Ni2F5 (C2/c)

This crystal was built from Pd2F5 (C2/c) by replacing Pd by Ni.

How was it computed?
PBEsol: plane-wave DFT (VASP), gave the structure
PET-OMat-S: machine-learned potential, relaxed for itself
r2SCAN: meta-GGA DFT (VASP), relaxed for itself

Computing times, on virtual CPUs of a shared Intel Xeon server
Method | k-points | One run
PBEsol (VASP) | 7×7×5 | 3.1 min on 16 CPUs
r2SCAN (VASP) | 7×7×5 | 8.6 min on 16 CPUs
HSE06 (VASP) | 4×4×3 | 2.3 h on 16 CPUs
PET-OMat-S | n/a | under 1 s on 1 CPU
One run is the wall time to compute the 14-atom cell from scratch, at fixed geometry with those k-points, plus any analysis of its bands, orbitals and charges, which differs between methods.

The density of states is a broadened average over interpolated bands, and can be 20% or more from the value at the Fermi level itself. The spins were started parallel, and another order may lie lower.

Where are the atoms?
The crystal is monoclinic, C2/c (No. 15), with a = 12.176 Å, b = 4.684 Å, c = 5.295 Å, β = 103.2°. Its sites are F 4e (0, 0.597, 1/4), 8f (0.1029, 0.082, 0.457), 8f (0.2002, 0.421, 0.131); Ni 8f (0.3568, 0.261, 0.210).

What does the calculation predict?
Formation energy (eV/atom): PBEsol gives −1.590
Spin moment per atom (μB): PBEsol gives 0.43, r2SCAN gives 0.43
Volume per atom (Å³): PBEsol gives 10.50, PET-OMat-S gives 11.42, r2SCAN gives 10.58
Density of states within 0.4 eV of E_F (states/eV per atom): PBEsol gives 0.54, r2SCAN gives 0.39

It has no band gap in PBEsol, and the states at the Fermi level are mainly Ni d and F p. Local-orbital PBEsol in the program SIESTA disagrees on the density of states within 0.4 eV of E_F, giving 0.69 states/eV per atom. PBEsol+DMFT in the program w2dynamics has no result, as its Monte Carlo chains stayed in different states.

What is known of its stability?
At 0 K, PET-OMat-S finds it unstable, with imaginary vibration at the zone centre (down to 304i cm⁻¹).